Crystal record: C13H10N4S5 (C2)

This crystal was modelled from C13H10N4O5 (C2) by replacing O by S.

r2SCAN+D3(BJ): meta-GGA DFT, gave the structure
HSE06+D3(BJ): hybrid DFT, at the r2SCAN+D3(BJ) geometry

Computing times, on virtual CPUs of a shared AMD EPYC server
Method | k-points | One run
r2SCAN+D3(BJ) | 4×3×4 | 1.7 min on 1 CPU
r2SCAN+D3(BJ)-ATM | 4×3×4 | 79 s on 1 CPU
RS-DDH | 3×2×3 | 91 s on 2 CPUs
HSE06+D3(BJ) | 3×3×3 | 77 s on 4 CPUs
One run is the wall time to compute the 32-atom cell from scratch, at fixed geometry with those k-points, plus any analysis of its bands, orbitals and charges, which differs between methods. One run of RS-DDH leaves out the run for its permittivity. Semilocal runs correct the energies, forces and stresses of HSE06+D3(BJ) for a coarse k-mesh, and a single run's time leaves them out.

An atom moved by 0.8 Å as the cell relaxed, so its bonds may not be those that it was built with. The formation energy's elemental references include diamond-cubic C and the S8 molecule. The HSE06+D3(BJ) k-mesh is coarse, which can put its gap about 0.05 eV off.

The crystal is monoclinic, C2 (No. 5), with a = 21.544 Å, b = 5.523 Å, c = 6.919 Å, β = 107.4°. Its sites are H 4c (0.4626, 0.216, 0.331), 4c (0.2685, 0.314, 0.362), 4c (0.2483, 0.619, 0.087), 4c (0.1645, 0.224, 0.065), 4c (0.0533, 0.224, 0.017); C 4c (0.4040, 0.476, 0.122), 4c (0.4159, 0.303, 0.276), 4c (0.3668, 0.249, 0.361), 4c (0.3062, 0.361, 0.295), 4c (0.2953, 0.532, 0.142), 4c (0.3436, 0.590, 0.055), 2a (0, 0.918, 0); N 4c (0.4525, 0.553, 0.039), 4c (0.3791, 0.077, 0.525); S 2a (0, 0.615, 0), 4c (0.0703, 0.351, 0.468), 4c (0.1546, 0.630, 0.294).

In r2SCAN+D3(BJ) it is unstable against its elements.

Property | Method and value
Band gap (eV) | r2SCAN+D3(BJ) gives 0.67, HSE06+D3(BJ) gives 1.31
Formation energy (eV/atom) | r2SCAN+D3(BJ) gives 0.095
Volume per atom (Å³) | r2SCAN+D3(BJ) gives 12.27
Harmonic-mean electron mass (m_e) | r2SCAN+D3(BJ) gives 1.502, HSE06+D3(BJ) gives 1.516

In r2SCAN+D3(BJ) the gap is indirect; the valence edge is mainly S p; the conduction edge is mainly S p and N p. The hybrid RS-DDH in a DFT program disagrees on the band gap, giving 1.72 eV. The machine-learned potential SevenNet-l3i5+D3(BJ) has no result, as it relaxes the crystal to another structure.